Orthorhombic TaNbW2Se8 from first principles

The starting structure is that of NbWSe4 (P-6m2), with half of the Nb replaced by Ta in one ordered arrangement.

Structure relaxed by rev-vdW-DF2 in the program VASP.

Computing times, on virtual CPUs of a shared server
Method | k-points | One run
rev-vdW-DF2 (VASP) | 10×3×6 | 3.1 min on 6 CPUs
One run is the wall time to compute the 12-atom cell from scratch, at fixed geometry with those k-points, plus any analysis of its bands, orbitals and charges, which differs between methods.

The density of states is a broadened average over interpolated bands, and can be 20% or more from the value at the Fermi level itself. The k-mesh alone can make changes of about 3% in the density of states, so its trend here is hardly resolved.

data_TaNbW2Se8
_symmetry_space_group_name_H-M 'Pmm2'
_symmetry_Int_Tables_number 25
_cell_length_a 3.373
_cell_length_b 12.951
_cell_length_c 5.849
_cell_angle_alpha 90
_cell_angle_beta 90
_cell_angle_gamma 90
loop_
_atom_site_label
_atom_site_fract_x
_atom_site_fract_y
_atom_site_fract_z
Se1 0.5 0.3694 0.1668
Se2 0 0.1282 0.0001
Se3 0 0.3669 0.6668
Se4 0.5 0.1281 0.5
Nb1 0.5 0.5 0.5046
Ta1 0 0.5 0.9944
W1 0.5 0 0.1667
W2 0 0 0.6669

Property | rev-vdW-DF2
Formation energy (eV/atom) | −0.685
Volume per atom (Å³) | 21.29
Density of states within 0.4 eV of E_F (states/eV per atom) | 0.38

It has no band gap in rev-vdW-DF2, and the states at the Fermi level are mainly Nb d, Ta d and Se p. The tight-binding model GFN1-xTB disagrees on the volume per atom, giving 18.45 Å³.